Relaxed structures: Na2BaS2

In Na2BaS2, every Ba atom was replaced by Sr or Pb. Each began in the structure of Na2BaS2, and the atoms and the lattice relaxed within its symmetry.

Na2BaS2 (P-3m1), relaxed in r2SCAN (VASP):
{"group": "P-3m1", "cell": {"a": 4.571, "c": 7.45}, "sites": [["Ba", "1a", 0, 0, 0], ["Na", "2d", "1/3", "2/3", 0.3751], ["S", "2d", "1/3", "2/3", 0.7548]]}

Na2BaS2 (P-3m1), relaxed in LDA (Quantum ESPRESSO):
{"group": "P-3m1", "cell": {"a": 4.485, "c": 7.289}, "sites": [["Ba", "1a", 0, 0, 0], ["Na", "2d", "1/3", "2/3", 0.3754], ["S", "2d", "1/3", "2/3", 0.7565]]}

Na2BaS2 (P-3m1), relaxed in WC (SIESTA):
{"group": "P-3m1", "cell": {"a": 4.566, "c": 7.424}, "sites": [["Ba", "1a", 0, 0, 0], ["Na", "2d", "1/3", "2/3", 0.3744], ["S", "2d", "1/3", "2/3", 0.7596]]}

Na2SrS2 (P-3m1), relaxed in LDA (Quantum ESPRESSO):
{"group": "P-3m1", "cell": {"a": 4.343, "c": 7.069}, "sites": [["Na", "2d", "1/3", "2/3", 0.372], ["S", "2d", "1/3", "2/3", 0.7692], ["Sr", "1a", 0, 0, 0]]}

Na2SrS2 (P-3m1), relaxed in WC (SIESTA):
{"group": "P-3m1", "cell": {"a": 4.425, "c": 7.232}, "sites": [["Na", "2d", "1/3", "2/3", 0.3708], ["S", "2d", "1/3", "2/3", 0.7711], ["Sr", "1a", 0, 0, 0]]}

Na2PbS2 (P-3m1), unstable to distortion according to a learned potential, relaxed in PBEsol (GPAW):
{"group": "P-3m1", "cell": {"a": 4.421, "c": 7.067}, "sites": [["Na", "2d", "1/3", "2/3", 0.3619], ["Pb", "1a", 0, 0, 0], ["S", "2d", "1/3", "2/3", 0.7688]]}

Na2PbS2 (P-3m1), unstable to distortion according to a learned potential, relaxed in LDA (Quantum ESPRESSO):
{"group": "P-3m1", "cell": {"a": 4.361, "c": 6.974}, "sites": [["Na", "2d", "1/3", "2/3", 0.3633], ["Pb", "1a", 0, 0, 0], ["S", "2d", "1/3", "2/3", 0.7667]]}

Na2PbS2 (P-3m1), unstable to distortion according to a learned potential, relaxed in WC (SIESTA):
{"group": "P-3m1", "cell": {"a": 4.446, "c": 7.123}, "sites": [["Na", "2d", "1/3", "2/3", 0.3616], ["Pb", "1a", 0, 0, 0], ["S", "2d", "1/3", "2/3", 0.7688]]}

Na2SrS2 (P-3m1), held on the lattice of Na2BaS2, relaxed in r2SCAN (VASP):
{"group": "P-3m1", "cell": {"a": 4.571, "c": 7.451}, "sites": [["Na", "2d", "1/3", "2/3", 0.3675], ["S", "2d", "1/3", "2/3", 0.7685], ["Sr", "1a", 0, 0, 0]]}

Na2SrS2 (P-3m1), held on the lattice of Na2BaS2, relaxed in PBEsol (GPAW):
{"group": "P-3m1", "cell": {"a": 4.548, "c": 7.399}, "sites": [["Na", "2d", "1/3", "2/3", 0.3668], ["S", "2d", "1/3", "2/3", 0.7719], ["Sr", "1a", 0, 0, 0]]}

Na2SrS2 (P-3m1), held on the lattice of Na2BaS2, relaxed in LDA (Quantum ESPRESSO):
{"group": "P-3m1", "cell": {"a": 4.485, "c": 7.29}, "sites": [["Na", "2d", "1/3", "2/3", 0.3677], ["S", "2d", "1/3", "2/3", 0.7713], ["Sr", "1a", 0, 0, 0]]}

Na2SrS2 (P-3m1), held on the lattice of Na2BaS2, relaxed in WC (SIESTA):
{"group": "P-3m1", "cell": {"a": 4.565, "c": 7.425}, "sites": [["Na", "2d", "1/3", "2/3", 0.3665], ["S", "2d", "1/3", "2/3", 0.7733], ["Sr", "1a", 0, 0, 0]]}
